Relaxed structures: CaMnSb2

One point defect at a time was put into CaMnSb2: Sb vacancy (8-fold site); Mn-on-Sb antisite (4-fold site). The perfect cell has 32 atoms. Its lattice was held, and the atoms relaxed.

CaMnSb2 (P4/nmm), spin-polarized, not the ground state, relaxed in r2SCAN:
{"group": "P4/nmm", "origin": 2, "cell": {"a": 4.348, "c": 11.202}, "sites": [["Ca", "2c", 0.25, 0.25, 0.2735], ["Mn", "2a", 0.25, 0.75, 0], ["Sb", "2b", 0.25, 0.75, 0.5], ["Sb", "2c", 0.25, 0.25, 0.843]]}

CaMnSb2 (P4/nmm), spin-polarized, not the ground state, relaxed in r2SCAN+rVV10:
{"group": "P4/nmm", "origin": 2, "cell": {"a": 4.329, "c": 11.056}, "sites": [["Ca", "2c", 0.25, 0.25, 0.2717], ["Mn", "2a", 0.25, 0.75, 0], ["Sb", "2b", 0.25, 0.75, 0.5], ["Sb", "2c", 0.25, 0.25, 0.8416]]}

A neutral Sb vacancy (8-fold site) in CaMnSb2 (P4/nmm), 32-atom cell, spin-polarized, not the ground state, relaxed in r2SCAN:
{"group": "I-4m2", "cell": {"a": 8.696, "c": 22.403}, "sites": [["Ca", "8i", 0, 0.2497, 0.6107], ["Ca", "8i", 0, 0.2569, 0.1118], ["Mn", "2c", 0, 0.5, 0.25], ["Mn", "2d", 0, 0.5, 0.75], ["Mn", "4e", 0, 0, 0.2497], ["Mn", "8h", 0.2497, 0.2503, 0.75], ["Sb", "2b", 0, 0, 0.5], ["Sb", "4f", 0, 0.5, 0.5], ["Sb", "8g", 0.2427, 0.2427, 0], ["Sb", "8i", 0, 0.249, 0.8289], ["Sb", "8i", 0, 0.2493, 0.3284]]}

A neutral Sb vacancy (8-fold site) in CaMnSb2 (P4/nmm), 32-atom cell, spin-polarized, not the ground state, relaxed in PBEsol (doubtful: it relaxed to a cell whose proportions differ from the given one's by over 8%):
{"group": "I-4m2", "cell": {"a": 8.582, "c": 20.453}, "sites": [["Ca", "8i", 0, 0.2499, 0.6186], ["Ca", "8i", 0, 0.2521, 0.1196], ["Mn", "2c", 0, 0.5, 0.25], ["Mn", "2d", 0, 0.5, 0.75], ["Mn", "4e", 0, 0, 0.2495], ["Mn", "8h", 0.2493, 0.2507, 0.75], ["Sb", "2b", 0, 0, 0.5], ["Sb", "4f", 0, 0.5, 0.0003], ["Sb", "8g", 0.2414, 0.2414, 0], ["Sb", "8i", 0, 0.2491, 0.3249], ["Sb", "8i", 0, 0.2491, 0.8258]]}

A neutral Sb vacancy (8-fold site) in CaMnSb2 (P4/nmm), 32-atom cell, spin-polarized, not the ground state, relaxed in r2SCAN+rVV10:
{"group": "I-4m2", "cell": {"a": 8.657, "c": 22.111}, "sites": [["Ca", "8i", 0, 0.2498, 0.6118], ["Ca", "8i", 0, 0.2554, 0.1129], ["Mn", "2c", 0, 0.5, 0.25], ["Mn", "2d", 0, 0.5, 0.75], ["Mn", "4e", 0, 0, 0.2498], ["Mn", "8h", 0.2499, 0.2501, 0.75], ["Sb", "2b", 0, 0, 0.5], ["Sb", "4f", 0, 0.5, 0.0001], ["Sb", "8g", 0.2423, 0.2423, 0], ["Sb", "8i", 0, 0.249, 0.8296], ["Sb", "8i", 0, 0.2494, 0.3292]]}

A neutral Mn-on-Sb antisite (4-fold site) in CaMnSb2 (P4/nmm), 32-atom cell, spin-polarized, not the ground state, relaxed in r2SCAN:
{"group": "I4mm", "cell": {"a": 8.696, "c": 22.403}, "sites": [["Ca", "2a", 0, 0, 0.1388], ["Ca", "2a", 0, 0, 0.634], ["Ca", "4b", 0, 0.5, 0.1377], ["Ca", "8c", 0.2408, 0.2408, 0.8659], ["Mn", "2a", 0, 0, 0.4088], ["Mn", "8d", 0, 0.2296, 0.4924], ["Mn", "8d", 0, 0.257, 0.0025], ["Sb", "2a", 0, 0, 0.9271], ["Sb", "4b", 0, 0.5, 0.422], ["Sb", "8c", 0.2458, 0.2458, 0.5771], ["Sb", "8d", 0, 0.2494, 0.2546], ["Sb", "8d", 0, 0.2496, 0.7505]]}

A neutral Mn-on-Sb antisite (4-fold site) in CaMnSb2 (P4/nmm), 32-atom cell, spin-polarized, not the ground state, relaxed in PBEsol (doubtful: it relaxed to a cell whose proportions differ from the given one's by over 8%):
{"group": "I4mm", "cell": {"a": 8.582, "c": 20.453}, "sites": [["Ca", "2a", 0, 0, 0.1317], ["Ca", "2a", 0, 0, 0.6308], ["Ca", "4b", 0, 0.5, 0.1279], ["Ca", "8c", 0.2459, 0.2459, 0.8747], ["Mn", "2a", 0, 0, 0.3965], ["Mn", "8d", 0, 0.2158, 0.4904], ["Mn", "8d", 0, 0.2325, 0.0027], ["Sb", "2a", 0, 0, 0.9187], ["Sb", "4b", 0, 0.5, 0.4393], ["Sb", "8c", 0.2451, 0.2451, 0.5721], ["Sb", "8d", 0, 0.2488, 0.2555], ["Sb", "8d", 0, 0.2512, 0.7515]]}

A neutral Mn-on-Sb antisite (4-fold site) in CaMnSb2 (P4/nmm), 32-atom cell, spin-polarized, not the ground state, relaxed in r2SCAN+rVV10:
{"group": "I4mm", "cell": {"a": 8.657, "c": 22.111}, "sites": [["Ca", "2a", 0, 0, 0.1379], ["Ca", "2a", 0, 0, 0.6337], ["Ca", "4b", 0, 0.5, 0.137], ["Ca", "8c", 0.2409, 0.2409, 0.8667], ["Mn", "2a", 0, 0, 0.4063], ["Mn", "8d", 0, 0.2291, 0.4922], ["Mn", "8d", 0, 0.257, 0.0026], ["Sb", "2a", 0, 0, 0.9267], ["Sb", "4b", 0, 0.5, 0.4214], ["Sb", "8c", 0.2457, 0.2457, 0.5779], ["Sb", "8d", 0, 0.2492, 0.2547], ["Sb", "8d", 0, 0.2497, 0.7506]]}
